Relaxed structures: WMoS2Se2

One point defect at a time was put into WMoS2Se2: Mo vacancy (next to 6 Se); S-on-W antisite (next to 3 S and 3 Se). The perfect cell has 36 atoms. Its lattice was held, and the atoms relaxed.

A neutral Mo vacancy (next to 6 Se) in WMoS2Se2 (P3m1), 36-atom cell, spin-polarized, relaxed in PBE+D3(BJ):
{"group": "P31m", "cell": {"a": 5.564, "c": 24.892}, "sites": [["Mo", "2b", "1/3", "2/3", 0.8725], ["Mo", "3c", 0, 0.3341, 0.625], ["S", "1a", 0, 0, 0.195], ["S", "1a", 0, 0, 0.686], ["S", "2b", "1/3", "2/3", 0.1951], ["S", "2b", "1/3", "2/3", 0.6867], ["S", "3c", 0, 0.3333, 0.3114], ["S", "3c", 0, 0.3333, 0.4363], ["Se", "1a", 0, 0, 0.0643], ["Se", "1a", 0, 0, 0.5563], ["Se", "2b", "1/3", "2/3", 0.0638], ["Se", "2b", "1/3", "2/3", 0.5562], ["Se", "3c", 0, 0.314, 0.9396], ["Se", "3c", 0, 0.3142, 0.8061], ["W", "1a", 0, 0, 0.3738], ["W", "2b", "1/3", "2/3", 0.3738], ["W", "3c", 0, 0.3339, 0.1332]]}
